Relaxed structures: ZnSiN2

A uniaxial stress strained ZnSiN2 along [100]. Positive strain is tensile. Indices refer to the conventional cell of the ordered crystal (Pna21). The atoms and the rest of the lattice relaxed, so that the only stress is the imposed one.

ZnSiN2 (Pna21), -1.5% uniaxial strain along [100], relaxed in PBEsol (VASP):
{"group": "Pna2_1", "cell": {"a": 5.162, "b": 6.276, "c": 5.038}, "sites": [["N", "4a", 0.0553, 0.5995, 0.148], ["N", "4a", 0.1033, 0.1505, 0.0911], ["Si", "4a", 0.0737, 0.6247, 0.4938], ["Zn", "4a", 0.0823, 0.1254, 0.4931]]}

ZnSiN2 (Pna21), -0.75% uniaxial strain along [100], relaxed in PBEsol (VASP):
{"group": "Pna2_1", "cell": {"a": 5.201, "b": 6.258, "c": 5.034}, "sites": [["N", "4a", 0.056, 0.5998, 0.1476], ["N", "4a", 0.105, 0.1506, 0.0909], ["Si", "4a", 0.0735, 0.6249, 0.4939], ["Zn", "4a", 0.0831, 0.125, 0.4936]]}

ZnSiN2 (Pna21), +0.75% uniaxial strain along [100], relaxed in PBEsol (VASP):
{"group": "Pna2_1", "cell": {"a": 5.28, "b": 6.224, "c": 5.024}, "sites": [["N", "4a", 0.0572, 0.6003, 0.1469], ["N", "4a", 0.1081, 0.1507, 0.0906], ["Si", "4a", 0.0731, 0.6254, 0.4941], ["Zn", "4a", 0.0849, 0.1242, 0.4944]]}

ZnSiN2 (Pna21), +1.5% uniaxial strain along [100], relaxed in PBEsol (VASP):
{"group": "Pna2_1", "cell": {"a": 5.319, "b": 6.209, "c": 5.019}, "sites": [["N", "4a", 0.0577, 0.6006, 0.1465], ["N", "4a", 0.1097, 0.1508, 0.0903], ["Si", "4a", 0.0729, 0.6256, 0.4943], ["Zn", "4a", 0.0858, 0.1238, 0.4949]]}

ZnSiN2 (Pna21), +1.5% uniaxial strain along [100], other dimensions held, relaxed in PBEsol (VASP):
{"group": "Pna2_1", "cell": {"a": 5.319, "b": 6.241, "c": 5.029}, "sites": [["N", "4a", 0.0572, 0.6002, 0.1466], ["N", "4a", 0.1093, 0.1511, 0.0901], ["Si", "4a", 0.0728, 0.6255, 0.4942], ["Zn", "4a", 0.0855, 0.1239, 0.495]]}
